Ca3GaO (Pm-3m)

The starting structure is a calculated one, made by putting other elements into a structure from the Materials Project or the Crystallography Open Database and relaxing it with the learned potential PET-OMat.

How was it computed?
Structure relaxed by r2SCAN in our DFT code. Relaxed separately: the hybrid HSE06 (our DFT code).

Computing times, on virtual CPUs of a shared AMD EPYC server
Method | k-points | One run
r2SCAN (our DFT code) | 7×7×7 | 15 s on 1 CPU
r2SCAN (VASP) | 7×7×7 | not given
OFR2 (VASP) | 7×7×7 | not given
TPSS (VASP) | 7×7×7 | not given
HSE06 (our DFT code) | 6×6×6 | 29 s on 2 CPUs
One run is the wall time to compute the 5-atom cell from scratch, at fixed geometry with those k-points, plus any analysis of its bands, orbitals and charges, which differs between methods.

The plasma energy is the unscreened one, from the bands' slopes on the Fermi surface, which was sampled on a fine grid of its own, and not on the k-mesh. It is not the plasmon's energy, which is shifted by transitions between bands. Among metals that have been measured, Drude fits to optical data mostly come within 10% of such values for simple and noble metals. They are up to about 40% lower for transition metals and their compounds, and lower still for strongly correlated ones. The product ρλ of resistivity and mean free path follows from the Fermi surface alone, which was sampled on a fine grid of its own, and not on the k-mesh. It assumes one mean free path λ for all electrons, and gives neither ρ nor λ by itself. The smaller it is, the less resistivity a thin film's or wire's surfaces add. As a guide to real films it is rough: among metals that have been measured, fits to resistivity against thickness match it for some, and are larger for most, at times tenfold. HSE06 tends to make a metal's bands too wide and its moments too large, so a GGA is often nearer to measurement.

Where are the atoms?
Cubic, Pm-3m (No. 221), with a = 4.774 Å
O 1b (1/2, 1/2, 1/2)
Ca 3c (0, 1/2, 1/2)
Ga 1a (0, 0, 0)

What does the calculation predict?
Property | Method and value
Formation energy (eV/atom) | r2SCAN gives −1.515, HSE06 gives −1.388
Volume per atom (Å³) | r2SCAN gives 21.76, HSE06 gives 22.08
Drude plasma energy (mean over directions), in eV | r2SCAN gives 3.76
Resistivity times mean free path, ρλ (mean over directions), in 10⁻¹⁶ Ω m² | r2SCAN gives 15.3

It has no band gap in r2SCAN. It has none in HSE06 either. The hybrid M06-SX in the program VASP has no result, as it failed a test of convergence.

What is known of its stability?
At 0 K, PBEsol in our DFT code finds an imaginary vibration in a supercell of 1080 atoms, which may only come from too few k-points, though local-orbital PBEsol in the program CP2K finds no imaginary vibration at the zone centre.